Relaxed structures: Hf3VCN3

In Hf3VCN3, the spins of the V atoms were started parallel, alternating in sign from one plane of V to the next, or absent. Indices refer to the conventional cell of the ordered crystal (Amm2). The atoms, the lattice and the sizes of the moments relaxed in each state.

Hf3VCN3 (Amm2), spins ferromagnetic, relaxed in PBE (VASP):
{"group": "Amm2", "cell": {"a": 3.169, "b": 8.99, "c": 6.319}, "sites": [["C", "2b", 0.5, 0, 0.7589], ["Hf", "2a", 0, 0, 0.5071], ["Hf", "4e", 0.5, 0.2496, 0.2511], ["N", "2b", 0.5, 0, 0.2471], ["N", "4d", 0, 0.2487, 0.0004], ["V", "2a", 0, 0, 0.9838]]}

Hf3VCN3 (Amm2), spins alternating (001) planes, relaxed in PBE (VASP):
{"group": "Amm2", "cell": {"a": 3.165, "b": 8.989, "c": 6.317}, "sites": [["C", "2b", 0.5, 0, 0.7602], ["Hf", "2a", 0, 0, 0.5075], ["Hf", "4e", 0.5, 0.2496, 0.2513], ["N", "2b", 0.5, 0, 0.2465], ["N", "4d", 0, 0.2485, 0.0006], ["V", "2a", 0, 0, 0.9821]]}

Hf3VCN3 (Amm2), spins alternating (100) planes, relaxed in PBE (VASP):
{"group": "Amm2", "cell": {"a": 3.174, "b": 8.97, "c": 6.312}, "sites": [["C", "2b", 0.5, 0, 0.2396], ["Hf", "2a", 0, 0, 0.4917], ["Hf", "4e", 0.5, 0.2491, 0.7486], ["N", "2b", 0.5, 0, 0.753], ["N", "4d", 0, 0.2481, 0.9994], ["V", "2a", 0, 0, 0.0197]]}

Hf3VCN3 (Amm2), no spin, relaxed in PBE (VASP):
{"group": "Amm2", "cell": {"a": 3.171, "b": 8.97, "c": 6.311}, "sites": [["C", "2b", 0.5, 0, 0.761], ["Hf", "2a", 0, 0, 0.508], ["Hf", "4e", 0.5, 0.2492, 0.2516], ["N", "2b", 0.5, 0, 0.2467], ["N", "4d", 0, 0.2481, 0.0007], ["V", "2a", 0, 0, 0.9798]]}
